Tetragonal SrAg2AuGa4 from first principles

This crystal was modelled from SrAg3Ga4 (P4/mmm) by replacing 33.3% of the Ag by Au in an ordered pattern.

Method
Structure relaxed by PBEsol in the program VASP. Relaxed separately: the machine-learned potential MACE-MPA-0.

Computing times, on virtual CPUs of a shared Intel Xeon server
Method | k-points | One run
PBEsol (VASP) | 6×6×6 | not given
r2SCAN (GPAW) | 6×6×6 | 11 min on 8 CPUs
MACE-MPA-0 | n/a | under 1 s on 1 CPU
One run is the wall time to compute the 16-atom cell from scratch, at fixed geometry with those k-points, plus any analysis of its bands, orbitals and charges, which differs between methods.

The density of states is a broadened average over interpolated bands, and can be 20% or more from the value at the Fermi level itself.

Structure
The crystal is tetragonal (I4/mmm). Its primitive cell in POSCAR format:
SrAg2AuGa4
1.0
-4.3559 4.3559 0
-4.3559 -4.3559 0
4.3559 0 8.6008
Ga Sr Ag Au
8 2 4 2
Direct
0.4135 0.9135 0.3292
0.9157 0.4157 0.3292
0.5843 0.0843 0.6708
0.0865 0.5865 0.6708
0.9157 0.9135 0.3292
0.4135 0.4157 0.3292
0.0865 0.0843 0.6708
0.5843 0.5865 0.6708
0 0 0
0.5 0.5 0
0.25 0.25 0.5
0.75 0.75 0.5
0.5791 0.0791 0.1581
0.9209 0.4209 0.8419
0.079 0.579 0.158
0.421 0.921 0.842

Properties
Property | PBEsol | MACE-MPA-0
Formation energy (eV/atom) | −0.279 | −0.282
Volume per atom (Å³) | 20.40 | 21.80
Bulk modulus (GPa) | n/a | 55
Density of states within 0.4 eV of E_F (states/eV per atom) | 0.39 | n/a

It has no band gap in PBEsol.

Stability
At 0 K, MACE-MPA-0 finds a vibration that is very soft or unstable.